Computed properties of RuNb5N6 (P-6m2)

This crystal was built from TaNb5N6 (P-6m2; itself made from NbN by substitution) by replacing Ta by V, then replacing V by Ru.

How was it computed?
We optimised the atoms and lattice with plane-wave PBE in VASP, keeping the symmetry. For comparison we relaxed it with the machine-learned potential SevenNet-0.

Computing times, on virtual CPUs of a shared server
Method | k-points | One run
PBE (VASP) | 12×12×2 | 4.8 min on 1 CPU
SevenNet-0 | n/a | under 1 s on 1 CPU
One run is the wall time to compute the 12-atom cell from scratch, at fixed geometry with those k-points, plus any analysis of its bands, orbitals and charges, which differs between methods.

A machine-learned potential finds that this structure, once disturbed, distorts and gains at least 138 meV per atom. The density of states is a broadened average over interpolated bands, and can be 20% or more from the value at the Fermi level itself.

Where are the atoms?
{"space_group": "P-6m2 (No. 187)", "abc_angstrom": [3.003, 3.003, 16.356], "angles": [90, 90, 120], "sites": [["N", "2g", 0, 0, 0.2539], ["N", "2g", 0, 0, 0.4176], ["N", "2g", 0, 0, 0.0848], ["Nb", "2i", 0.6667, 0.3333, 0.1694], ["Nb", "2h", 0.3333, 0.6667, 0.3392], ["Nb", "1c", 0.3333, 0.6667, 0], ["Ru", "1f", 0.6667, 0.3333, 0.5]]}

What does the calculation predict?
Formation energy (eV/atom): PBE gives −0.748, SevenNet-0 gives −0.698
Volume per atom (Å³): PBE gives 10.64, SevenNet-0 gives 10.86
Density of states within 0.4 eV of E_F (states/eV per atom): PBE gives 0.48

It has no band gap in PBE, and the states at the Fermi level are mainly Nb d and Ru d.

What is known of its stability?
At 0 K, SevenNet-0 finds it unstable, with imaginary vibration at the zone centre (down to 130i cm⁻¹).